Crystal record: HfNbB2 (Pmn21)

This crystal was modelled from HfTiB2 (Pmn21; itself made from TiB by substitution) by replacing Ti by Nb.

The geometry is from PBEsol (420 eV cutoff) under symmetry constraints. Values from the machine-learned potential PET-OMAD-S follow a separate relaxation.

Computing times, on virtual CPUs of a shared Intel Xeon (Granite Rapids) server
Method | k-points | One run
PBEsol | 11×6×7 | 1.7 min on 1 CPU
r2SCAN | 11×6×7 | 2.5 min on 1 CPU
PET-OMAD-S | n/a | under 1 s on 1 CPU
One run is the wall time to compute the 8-atom cell from scratch, at fixed geometry with those k-points, plus any analysis of its bands, orbitals and charges, which differs between methods.

The density of states is a broadened average over interpolated bands, and can be 20% or more from the value at the Fermi level itself.

{"space_group": "Pmn21 (No. 31)", "abc_angstrom": [3.152, 6.318, 4.792], "angles": [90, 90, 90], "sites": [["B", "2a", 0, 0.2173, 0.9071], ["B", "2a", 0, 0.7274, 0.5969], ["Nb", "2a", 0, 0.0678, 0.3733], ["Hf", "2a", 0, 0.5791, 0.1228]]}

Formation energy (eV/atom): PBEsol gives −0.818, PET-OMAD-S gives −0.828
Volume per atom (Å³): PBEsol gives 11.93, PET-OMAD-S gives 11.90
Bulk modulus (GPa): PET-OMAD-S gives 204
Density of states at E_F (states/eV per atom): PBEsol gives 0.34

It has no band gap in PBEsol, and the states at the Fermi level are mainly Nb d and Hf d.

At 0 K, PET-OMAD-S finds no imaginary vibration in a supercell of 32 atoms.